Relaxed structures: GaTaO4

In GaTaO4, every Ga atom was replaced by Al or In. Each began in the structure of GaTaO4, and the atoms and the lattice relaxed within its symmetry.

GaTaO4 (Cmmm), relaxed in r2SCAN:
{"group": "Cmmm", "cell": {"a": 6.472, "b": 6.667, "c": 3.025}, "sites": [["Ga", "2a", 0, 0, 0], ["O", "4h", 0.1956, 0, 0.5], ["O", "4i", 0, 0.3061, 0], ["Ta", "2c", 0, 0.5, 0.5]]}

AlTaO4 (Cmmm), relaxed in r2SCAN:
{"group": "Cmmm", "cell": {"a": 6.38, "b": 6.496, "c": 2.987}, "sites": [["Al", "2a", 0, 0, 0], ["O", "4h", 0.1917, 0, 0.5], ["O", "4i", 0, 0.2986, 0], ["Ta", "2c", 0, 0.5, 0.5]]}

InTaO4 (Cmmm), relaxed in r2SCAN:
{"group": "Cmmm", "cell": {"a": 6.754, "b": 6.981, "c": 3.144}, "sites": [["In", "2a", 0, 0, 0], ["O", "4h", 0.2104, 0, 0.5], ["O", "4i", 0, 0.3186, 0], ["Ta", "2c", 0, 0.5, 0.5]]}

AlTaO4 (Cmmm), held on the lattice of GaTaO4, relaxed in r2SCAN:
{"group": "Cmmm", "cell": {"a": 6.472, "b": 6.667, "c": 3.025}, "sites": [["Al", "2a", 0, 0, 0], ["O", "4h", 0.1917, 0, 0.5], ["O", "4i", 0, 0.3029, 0], ["Ta", "2c", 0, 0.5, 0.5]]}
